Relaxed structures: HfNbO4

A uniaxial stress strained HfNbO4 along [001]. Positive strain is tensile. The atoms and the rest of the lattice relaxed, so that the only stress is the imposed one.

HfNbO4 (P-4m2), -1% uniaxial strain along [001], relaxed in PBEsol (VASP):
{"group": "P-4m2", "cell": {"a": 3.547, "c": 4.985}, "sites": [["Hf", "1c", 0.5, 0.5, 0.5], ["Nb", "1a", 0, 0, 0], ["O", "2g", 0, 0.5, 0.2032], ["O", "2g", 0, 0.5, 0.7113]]}

HfNbO4 (P-4m2), +1% uniaxial strain along [001], relaxed in PBEsol (VASP):
{"group": "P-4m2", "cell": {"a": 3.539, "c": 5.086}, "sites": [["Hf", "1c", 0.5, 0.5, 0.5], ["Nb", "1a", 0, 0, 0], ["O", "2g", 0, 0.5, 0.1972], ["O", "2g", 0, 0.5, 0.7051]]}

HfNbO4 (P-4m2), +2% uniaxial strain along [001], relaxed in PBEsol (VASP):
{"group": "P-4m2", "cell": {"a": 3.535, "c": 5.136}, "sites": [["Hf", "1c", 0.5, 0.5, 0.5], ["Nb", "1a", 0, 0, 0], ["O", "2g", 0, 0.5, 0.1942], ["O", "2g", 0, 0.5, 0.7021]]}

HfNbO4 (P-4m2), +2% uniaxial strain along [001], other dimensions held, relaxed in PBEsol (VASP):
{"group": "P-4m2", "cell": {"a": 3.543, "c": 5.136}, "sites": [["Hf", "1c", 0.5, 0.5, 0.5], ["Nb", "1a", 0, 0, 0], ["O", "2g", 0, 0.5, 0.1935], ["O", "2g", 0, 0.5, 0.7014]]}
